Relaxed structures: Pt2ZnAg

Biaxial strain was applied to Pt2ZnAg in the (001) plane. Positive strain is tensile. The atoms and the rest of the lattice relaxed, so that the only stress is the imposed one.

Pt2ZnAg (P4/mmm), relaxed in PBEsol:
{"group": "P4/mmm", "cell": {"a": 3.955, "c": 3.82}, "sites": [["Ag", "1d", 0.5, 0.5, 0.5], ["Pt", "2f", 0, 0.5, 0], ["Zn", "1b", 0, 0, 0.5]]}

Pt2ZnAg (P4/mmm), -1% biaxial strain in the (001) plane, relaxed in PBEsol:
{"group": "P4/mmm", "cell": {"a": 3.915, "c": 3.873}, "sites": [["Ag", "1d", 0.5, 0.5, 0.5], ["Pt", "2f", 0, 0.5, 0], ["Zn", "1b", 0, 0, 0.5]]}

Pt2ZnAg (P4/mmm), -2% biaxial strain in the (001) plane, relaxed in PBEsol:
{"group": "P4/mmm", "cell": {"a": 3.876, "c": 3.929}, "sites": [["Ag", "1d", 0.5, 0.5, 0.5], ["Pt", "2f", 0, 0.5, 0], ["Zn", "1b", 0, 0, 0.5]]}

Pt2ZnAg (P4/mmm), -3% biaxial strain in the (001) plane, relaxed in PBEsol:
{"group": "P4/mmm", "cell": {"a": 3.836, "c": 3.986}, "sites": [["Ag", "1d", 0.5, 0.5, 0.5], ["Pt", "2f", 0, 0.5, 0], ["Zn", "1b", 0, 0, 0.5]]}

Pt2ZnAg (P4/mmm), -3% biaxial strain in the (001) plane, other dimensions held, relaxed in PBEsol:
{"group": "P4/mmm", "cell": {"a": 3.836, "c": 3.819}, "sites": [["Ag", "1d", 0.5, 0.5, 0.5], ["Pt", "2f", 0, 0.5, 0], ["Zn", "1b", 0, 0, 0.5]]}
